Orthorhombic Ag2CdZrS2Te2 from first principles

This crystal was built from Ag2CdSnS2Te2 (Fmm2) by replacing Sn by Zr.

Method
Structure relaxed by r2SCAN in our DFT code. Also run on that structure: the hybrid HSE06 (VASP). Relaxed separately: PBEsol (our DFT code).

Computing times, on virtual CPUs of a shared AMD EPYC server
Method | k-points | One run
r2SCAN (our DFT code) | 7×7×7 | 3.7 min on 1 CPU
PBEsol (our DFT code) | 7×7×7 | 2.2 min on 1 CPU
revTPSS (VASP) | 7×7×7 | not given
TASK (VASP) | 7×7×7 | not given
HSE06 (VASP) | 4×4×4 | not given
SCAN0 (VASP) | 3×3×3 | not given
One run is the wall time to compute the 8-atom cell from scratch, at fixed geometry with those k-points, plus any analysis of its bands, orbitals and charges, which differs between methods. Semilocal runs correct the energies, forces and stresses of SCAN0 (VASP) for a coarse k-mesh, and a single run's time leaves them out.

Spin-orbit coupling is left out of the properties listed below, though the crystal holds Te. The formation energy's elemental references include the S8 molecule.

Properties
Band gap (eV): r2SCAN gives 0.73, HSE06 gives 1.21, PBEsol gives 0.38
Formation energy (eV/atom): r2SCAN gives −0.652, PBEsol gives −0.477
Volume per atom (Å³): r2SCAN gives 28.85, PBEsol gives 27.58
Harmonic-mean hole mass (m_e): r2SCAN gives 0.60

In r2SCAN the gap is indirect; the conduction edge is mainly Zr d. SCAN0 typically makes a semiconductor's gap 0.7 eV too wide. The hybrid SCAN0 in the program VASP disagrees on the band gap, giving 2.09 eV.

Stability
At 0 K, r2SCAN finds no imaginary vibration at the zone centre.

Structure
The crystal is orthorhombic (Fmm2). Its primitive cell in JSON:
{"lattice_angstrom": [[0.0, 4.4287, 6.0801], [4.2858, 0.0, 6.0801], [4.2858, 4.4287, 0.0]], "species": ["S", "S", "Ag", "Ag", "Cd", "Zr", "Te", "Te"], "fractional": [[0.6401, 0.1501, 0.3599], [0.1501, 0.6401, 0.8499], [0.4975, 0.4975, 0.0025], [0.9975, 0.9975, 0.5025], [0.7783, 0.7783, 0.2217], [0.2936, 0.2936, 0.7064], [0.3855, 0.9094, 0.0906], [0.9094, 0.3855, 0.6145]]}